Trigonal AgRhS2 from first principles

AgRhS2 was modelled from NaRhS2 (P-3m1) by replacing Na by Ag.

Method
Structure relaxed by r2SCAN in our DFT code. Also run on that structure: the hybrid HSE06 (VASP) and RPA@r2SCAN (VASP). Relaxed separately: PBEsol (our DFT code).

Computing times, on virtual CPUs of a shared AMD EPYC server
Method | k-points | One run
r2SCAN (our DFT code) | 9×9×4 | 28 s on 1 CPU
PBEsol (our DFT code) | 9×9×4 | 15 s on 1 CPU
r2SCAN+D3(BJ)-ATM (our DFT code) | 9×9×4 | 15 s on 1 CPU
r2SCANh (our DFT code) | 5×5×3 | 35 s on 1 CPU
HSE06 (VASP) | 5×5×3 | not given
RPA@r2SCAN (VASP) | n/a | not given
One run is the wall time to compute the 4-atom cell from scratch, at fixed geometry with those k-points, plus any analysis of its bands, orbitals and charges, which differs between methods. The RPA's time for a cell covers about twenty starts of its program, on the primitive cell and several k-meshes, which count as one run.

The formation energy's elemental references include the S8 molecule. The RPA's numerical error is about 5 meV per atom in a crystal with a clear gap and 15 in one without, or at times three times that, so it doesn't resolve smaller differences.

Structure
The crystal is trigonal, P-3m1 (No. 164), with a = 3.595 Å, c = 6.150 Å. Its sites are Ag 1a (0, 0, 0); S 2d (1/3, 2/3, 0.303); Rh 1b (0, 0, 1/2).

Properties
Property | Method and value
Band gap (eV) | r2SCAN gives 0.37, HSE06 gives 1.07, PBEsol gives 0.00
Formation energy (eV/atom) | r2SCAN gives −0.406, PBEsol gives −0.319, RPA@r2SCAN gives −0.408
Volume per atom (Å³) | r2SCAN gives 17.21, PBEsol gives 16.56
Bulk modulus (GPa) | PBEsol gives 116
Harmonic-mean electron mass (m_e) | r2SCAN gives 0.240
Harmonic-mean hole mass (m_e) | r2SCAN gives 0.38
Shear modulus (GPa) | PBEsol gives 12
Highest TO phonon at Γ (cm⁻¹) | r2SCAN gives 308, PBEsol gives 300

In r2SCAN the valence edge is mainly S p and Rh d.

Stability
At 0 K, r2SCAN finds no imaginary vibration at the zone centre.